Relaxed structures: NaLiNb2O6

In NaLiNb2O6, a fraction x of the Nb atoms was replaced by Ta. Every composition used one cell of 10 atoms with 2 of these sites, and the atoms and the lattice relaxed.

NaLiTaNbO6 (R3), relaxed in PBE (VASP):
{"group": "R3", "cell": {"a": 5.401, "c": 13.95}, "sites": [["Li", "3a", 0, 0, 0.71], ["Na", "3a", 0, 0, 0.2392], ["Nb", "3a", 0, 0, 0.4994], ["O", "9b", 0.0025, 0.6003, 0.766], ["O", "9b", 0.0103, 0.4291, 0.2687], ["Ta", "3a", 0, 0, 0.0035]]}
